Relaxed structures: Hf2ZrTiSe8

In Hf2ZrTiSe8, every Ti atom was replaced by Mo or Sn. Each began in the structure of Hf2ZrTiSe8, and the atoms and the lattice relaxed within its symmetry.

Hf2ZrTiSe8 (C2/m), relaxed in r2SCAN+rVV10:
{"group": "C2/m", "cell": {"a": 12.329, "b": 7.432, "c": 8.908, "beta": 133.75}, "sites": [["Hf", "4f", 0.25, 0.25, 0.5], ["Se", "4i", 0.2041, 0.5, 0.6642], ["Se", "4i", 0.2131, 0, 0.6759], ["Se", "8j", 0.0433, 0.2589, 0.8366], ["Ti", "2b", 0, 0.5, 0], ["Zr", "2a", 0, 0, 0]]}

Hf2ZrMoSe8 (C2/m), spin-polarized, not the ground state, relaxed in r2SCAN+rVV10:
{"group": "C2/m", "cell": {"a": 12.365, "b": 7.377, "c": 8.905, "beta": 133.91}, "sites": [["Hf", "4f", 0.25, 0.25, 0.5], ["Mo", "2b", 0, 0.5, 0], ["Se", "4i", 0.2035, 0.5, 0.6647], ["Se", "4i", 0.2097, 0, 0.6729], ["Se", "8j", 0.0444, 0.2569, 0.835], ["Zr", "2a", 0, 0, 0]]}

Hf2ZrMoSe8 (C2/m), spin-polarized, not the ground state, relaxed in rVV10:
{"group": "C2/m", "cell": {"a": 12.356, "b": 7.453, "c": 8.947, "beta": 133.62}, "sites": [["Hf", "4f", 0.25, 0.25, 0.5], ["Mo", "2b", 0, 0.5, 0], ["Se", "4i", 0.2012, 0.5, 0.6651], ["Se", "4i", 0.2074, 0, 0.6735], ["Se", "8j", 0.0472, 0.2568, 0.8354], ["Zr", "2a", 0, 0, 0]]}

Hf2ZrSnSe8 (C2/m), relaxed in r2SCAN+rVV10:
{"group": "C2/m", "cell": {"a": 12.411, "b": 7.581, "c": 9.037, "beta": 133.33}, "sites": [["Hf", "4f", 0.25, 0.25, 0.5], ["Se", "4i", 0.0429, 0.5, 0.3384], ["Se", "4i", 0.043, 0, 0.336], ["Se", "8j", 0.212, 0.2484, 0.1707], ["Sn", "2b", 0, 0.5, 0], ["Zr", "2a", 0, 0, 0]]}

Hf2ZrSnSe8 (C2/m), relaxed in rVV10:
{"group": "C2/m", "cell": {"a": 12.274, "b": 7.711, "c": 9.065, "beta": 132.44}, "sites": [["Hf", "4f", 0.25, 0.25, 0.5], ["Se", "4i", 0.0399, 0, 0.3362], ["Se", "4i", 0.0421, 0.5, 0.3436], ["Se", "8j", 0.216, 0.2446, 0.1723], ["Sn", "2b", 0, 0.5, 0], ["Zr", "2a", 0, 0, 0]]}
